Orthorhombic Er2Ni3Sn5 from first principles

The starting structure is that of Ce2Pd3Si5 (Ibam), with Ce replaced by Er, Pd replaced by Ni, and Si replaced by Sn.

Method
VASP relaxed the atoms and the lattice in PBE, with PBE PAW potentials (Ni_pv, Sn_d, Er_3), a 520 eV cutoff, Gaussian smearing of 0.1 eV and 5×5×5 k-points along the computed cell's own vectors. The spins are collinear and spin–orbit coupling is left out, so no moment has an orbital part. An atom's moment is the part within a sphere round it, so the atoms' moments needn't add up to the cell's.

Computing times, on virtual CPUs of a shared server
Method | k-points | Work | Runs | Total CPU time
PBE (VASP) | 5×5×5 | 1 cell of 20 atoms, relaxed | 5 | 13 h
A total includes any relaxation, mostly from another method's geometry, and further runs for band edges, spin states, other properties or references, whose cells and meshes can differ.

The 4f electrons of Er are frozen in the core, as in Er³⁺, so no computed moment includes theirs. By Hund's rules the free ion has 9 μB, from spin and orbit together, and a crystal's field can lower that. The PBE formation energy is against the pure elements, each relaxed by the same method, and has no fitted corrections. In a test on known compounds, such values lay typically 0.05 eV per atom from measured enthalpies, and over 0.18 in one case of ten. It doesn't show whether the crystal is stable against other compounds.

Results
Net spin moment of the 20-atom cell, without the 4f electrons of Er: PBE gives 0.00 μB
Formation energy: PBE gives −0.409 eV/atom
Volume: PBE gives 20.56 Å³ per atom

In PBE the state given has no atom with a moment of 0.1 μB or more, and no gap or one of under 0.1 eV. Its spins started with sizes of 1.5 μB on Ni. The crystal was first relaxed from a start with parallel spins, and two other patterns of signs were then tried at that geometry. Both ended with much the same moments as the first. An order that wasn't tried may lie lower. The relaxation kept the symmetry of the atoms and their starting spins. Any distortions of under 0.02 Å were then averaged out.

Structure
The crystal is orthorhombic (Ibam). Its 20-atom cell in extended XYZ format, in Å:
20
Lattice="-5.1753 6.2675 3.1695 5.1753 -6.2675 3.1695 5.1753 6.2675 -3.1695" pbc="T T T"
Ni 0 0 4.754
Ni 0 0 1.585
Ni 4.148 -1.824 3.17
Ni 1.027 8.092 0
Ni 1.027 4.443 3.17
Ni 4.148 1.824 0
Sn 1.848 -0.966 3.17
Sn 3.327 7.234 0
Sn 3.327 5.301 3.17
Sn 1.848 0.966 0
Sn 0 2.74 1.585
Sn 5.175 3.528 1.585
Sn 5.175 3.528 -1.585
Sn 0 2.74 4.754
Sn 0 6.268 1.585
Sn 5.175 0 1.585
Er 7.541 1.969 0
Er -2.366 4.299 3.17
Er 2.809 1.969 3.17
Er 2.366 4.299 0

Spin moments in μB, without the 4f electrons of Er, in the same order of atoms:
PBE: 0.00 0.00 0.00 0.00 0.00 0.00 0.00 0.00 0.00 0.00 0.00 0.00 0.00 0.00 0.00 0.00 0.00 0.00 0.00 0.00